Relaxed structures: Ni3Bi2Te2

Films of Ni3Bi2Te2 were cut with (001) or (110) faces. Each has the bulk's composition, and bare surfaces. Indices refer to the conventional cell of the ordered crystal (C2/m). The in-plane lattice was held at the bulk's, and all atoms relaxed.

Ni3Bi2Te2 (C2/m), relaxed in r2SCAN+rVV10:
{"group": "C2/m", "cell": {"a": 12.381, "b": 4.036, "c": 6.74, "beta": 121.38}, "sites": [["Bi", "4i", 0.1308, 0.5, 0.3018], ["Ni", "2a", 0, 0, 0], ["Ni", "4i", 0.2447, 0.5, 0.7715], ["Te", "4i", 0.1231, 0, 0.7843]]}

The (001) surface of Ni3Bi2Te2 (C2/m), 11.5 Å film, relaxed in r2SCAN:
14
Lattice="4.0524 0 0 -2.0262 6.2324 0 0 0 22.1984" pbc="T T F"
Bi 2.026 4.358 6.496
Te 0 1.359 6.809
Ni 0 6.047 7.131
Ni 0 3.656 8.21
Ni 0 1.219 9.406
Te 0 5.902 9.567
Bi 2.026 3.001 9.893
Bi 0 1.474 12.305
Te 0 4.806 12.631
Ni 2.026 3.256 12.792
Ni 2.026 0.819 13.989
Ni 0 4.661 15.068
Te 2.026 3.116 15.389
Bi 0 0.118 15.703

The (001) surface of Ni3Bi2Te2 (C2/m), 11.5 Å film, relaxed in PBEsol:
14
Lattice="4.0313 0 0 -2.0157 6.1327 0 0 0 22.1984" pbc="T T F"
Bi 2.016 4.288 6.543
Te 0 1.388 6.839
Ni 0 5.981 7.18
Ni 0 3.609 8.251
Ni 0 1.208 9.403
Te 0 5.81 9.605
Bi 2.016 2.988 9.928
Bi 0 1.416 12.27
Te 0 4.727 12.593
Ni 2.016 3.196 12.795
Ni 2.016 0.795 13.948
Ni 0 4.556 15.018
Te 2.016 3.016 15.359
Bi 0 0.116 15.655

The (001) surface of Ni3Bi2Te2 (C2/m), 11.5 Å film, relaxed in r2SCAN+rVV10:
14
Lattice="4.0362 0 0 -2.0181 6.1904 0 0 0 22.1984" pbc="T T F"
Bi 2.018 4.32 6.512
Te 0 1.36 6.83
Ni 0 6.006 7.152
Ni 0 3.627 8.233
Ni 0 1.206 9.426
Te 0 5.853 9.584
Bi 2.018 2.99 9.91
Bi 0 1.456 12.289
Te 0 4.783 12.615
Ni 2.018 3.239 12.772
Ni 2.018 0.819 13.966
Ni 0 4.629 15.046
Te 2.018 3.085 15.368
Bi 0 0.126 15.686

The (110) surface of Ni3Bi2Te2 (C2/m), 11.3 Å film, relaxed in r2SCAN:
21
Lattice="6.5534 -0.027 0 -3.1906 5.9062 0 0 0 23.3134" pbc="T T F"
Bi 0.282 1.289 6.631
Te 3.556 0.343 7.074
Ni 0.494 3.815 7.274
Ni -1.758 5.234 8.006
Te 2.722 3.673 8.266
Ni 5.617 0.252 8.793
Bi -0.73 2.967 9.313
Bi 1.449 0.555 10.281
Ni 1.682 3.225 10.614
Te 1.559 5.717 11.122
Ni -0.629 4.442 11.657
Te 3.737 3.14 12.191
Ni -2.94 5.658 12.699
Bi 0.483 2.422 13.033
Bi 2.662 0.01 14.001
Ni 2.869 2.698 14.52
Te 2.573 5.183 15.048
Ni 0.5 3.649 15.308
Ni -1.752 5.068 16.039
Te 4.93 2.607 16.239
Bi 1.651 1.688 16.683

The (110) surface of Ni3Bi2Te2 (C2/m), 11.3 Å film, relaxed in PBEsol:
21
Lattice="6.4555 0 0 -3.1189 5.8352 0 0 0 23.3134" pbc="T T F"
Bi 0.23 1.317 6.658
Te 3.481 0.43 7.146
Ni 0.428 3.831 7.306
Ni -1.752 5.177 8.001
Te 2.653 3.636 8.278
Ni 5.514 0.275 8.823
Bi -0.762 2.945 9.35
Bi 1.44 0.566 10.271
Ni 1.64 3.216 10.612
Te 1.568 5.691 11.146
Ni -0.601 4.395 11.657
Te 3.684 3.1 12.167
Ni -2.843 5.575 12.701
Bi 0.476 2.39 13.043
Bi 2.677 0.011 13.964
Ni 2.858 2.68 14.491
Te 2.6 5.155 15.036
Ni 0.549 3.614 15.313
Ni -1.631 4.96 16.008
Te 4.89 2.526 16.167
Bi 1.686 1.639 16.655

The (110) surface of Ni3Bi2Te2 (C2/m), 11.3 Å film, relaxed in r2SCAN+rVV10:
21
Lattice="6.511 -0.0159 0 -3.16 5.8648 0 0 0 23.3134" pbc="T T F"
Bi 0.263 1.293 6.639
Te 3.526 0.38 7.098
Ni 0.476 3.812 7.287
Ni -1.748 5.2 8.013
Te 2.7 3.654 8.275
Ni 5.574 0.272 8.808
Bi -0.733 2.958 9.327
Bi 1.443 0.558 10.282
Ni 1.671 3.21 10.619
Te 1.555 5.698 11.13
Ni -0.617 4.413 11.657
Te 3.721 3.113 12.184
Ni -2.906 5.617 12.694
Bi 0.482 2.404 13.031
Bi 2.658 0.004 13.986
Ni 2.862 2.674 14.505
Te 2.576 5.157 15.038
Ni 0.514 3.627 15.301
Ni -1.711 5.015 16.027
Te 4.91 2.566 16.215
Bi 1.662 1.669 16.674
